Relaxed structures: MgZnO2

In strained MgZnO2, one Mg atom in 8 was replaced by Cu, La or Au. All runs used one cell of 32 atoms, in which the atoms and the lattice normal to the strained plane relaxed.

MgZnO2 (P-4m2), under +2% of biaxial strain in the (001) plane, relaxed in PBE (VASP):
{"group": "P-4m2", "cell": {"a": 3.35, "c": 4.406}, "sites": [["Mg", "1a", 0, 0, 0], ["O", "2g", 0, 0.5, 0.755], ["Zn", "1c", 0.5, 0.5, 0.5]]}

Cu substituting for Mg in MgZnO2 (P-4m2), under +2% of biaxial strain in the (001) plane, 1 in 8, spin-polarized, relaxed in PBE (VASP):
{"group": "I-42m", "cell": {"a": 9.475, "c": 8.769}, "sites": [["Cu", "2a", 0, 0, 0], ["Mg", "2b", 0, 0, 0.5], ["Mg", "4c", 0, 0.5, 0], ["Mg", "8i", 0.2471, 0.2471, 0.4972], ["O", "8i", 0.1239, 0.1239, 0.6243], ["O", "8i", 0.1286, 0.1286, 0.1183], ["O", "16j", 0.1232, 0.3736, 0.3765], ["Zn", "16j", 0.0011, 0.2491, 0.7537]]}

La substituting for Mg in MgZnO2 (P-4m2), under +2% of biaxial strain in the (001) plane, 1 in 8, relaxed in PBE (VASP):
{"group": "I-42m", "cell": {"a": 9.475, "c": 9.174}, "sites": [["La", "2a", 0, 0, 0], ["Mg", "2b", 0, 0, 0.5], ["Mg", "4c", 0, 0.5, 0], ["Mg", "8i", 0.2419, 0.2419, 0.5008], ["O", "8i", 0.1211, 0.1211, 0.6265], ["O", "8i", 0.1415, 0.1415, 0.1372], ["O", "16j", 0.1227, 0.373, 0.8812], ["Zn", "16j", 0, 0.2578, 0.744]]}

Au substituting for Mg in MgZnO2 (P-4m2), under +2% of biaxial strain in the (001) plane, 1 in 8, spin-polarized, relaxed in PBE (VASP):
{"group": "Fmm2", "cell": {"a": 13.399, "b": 13.399, "c": 8.958}, "sites": [["Au", "4a", 0, 0, 0.9355], ["Mg", "4a", 0, 0, 0.5027], ["Mg", "8b", 0.25, 0.25, 0.0014], ["Mg", "8c", 0, 0.2485, 0.4988], ["Mg", "8d", 0.2419, 0, 0.5113], ["O", "8c", 0, 0.1243, 0.6256], ["O", "8c", 0, 0.134, 0.1309], ["O", "8d", 0.1227, 0, 0.3801], ["O", "8d", 0.1475, 0, 0.8699], ["O", "16e", 0.1257, 0.248, 0.38], ["O", "16e", 0.2499, 0.1265, 0.6253], ["Zn", "16e", 0.1241, 0.1227, 0.2498], ["Zn", "16e", 0.1262, 0.1308, 0.7511]]}
